Relaxed structures: C3H12GaN

In C3H12GaN, every Ga atom was replaced by Al or In. Each began in the structure of C3H12GaN, and the atoms and the lattice relaxed within its symmetry.

C3H12GaN (R3m), relaxed in HSE06+D3(BJ):
{"group": "R3m", "cell": {"a": 9.099, "c": 6.618}, "sites": [["C", "9b", 0.0878, 0.1755, 0.1954], ["Ga", "3a", 0, 0, 0.8077], ["H", "9b", 0.0891, 0.1782, 0.3606], ["H", "9b", 0.1953, 0.0976, 0.7617], ["H", "18c", 0.0229, 0.241, 0.1407], ["N", "3a", 0, 0, 0.122]]}

C3H12AlN (R3m), relaxed in HSE06+D3(BJ):
{"group": "R3m", "cell": {"a": 9.152, "c": 6.545}, "sites": [["Al", "3a", 0, 0, 0.8148], ["C", "9b", 0.0874, 0.1749, 0.1953], ["H", "9b", 0.0884, 0.1769, 0.3622], ["H", "9b", 0.1968, 0.0984, 0.7592], ["H", "18c", 0.0229, 0.2401, 0.1403], ["N", "3a", 0, 0, 0.1201]]}

C3H12InN (R3m), relaxed in HSE06+D3(BJ):
{"group": "R3m", "cell": {"a": 8.838, "c": 7.941}, "sites": [["C", "9b", 0.0902, 0.1804, 0.1855], ["H", "9b", 0.092, 0.1839, 0.3233], ["H", "9b", 0.2211, 0.4421, 0.4669], ["H", "18c", 0.0235, 0.2482, 0.1404], ["In", "3a", 0, 0, 0.8324], ["N", "3a", 0, 0, 0.1247]]}

C3H12AlN (R3m), held on the lattice of C3H12GaN, relaxed in HSE06+D3(BJ):
{"group": "R3m", "cell": {"a": 9.102, "c": 6.614}, "sites": [["Al", "3a", 0, 0, 0.8175], ["C", "9b", 0.0879, 0.1758, 0.1943], ["H", "9b", 0.0888, 0.1776, 0.3594], ["H", "9b", 0.1979, 0.099, 0.7627], ["H", "18c", 0.023, 0.2414, 0.14], ["N", "3a", 0, 0, 0.1198]]}
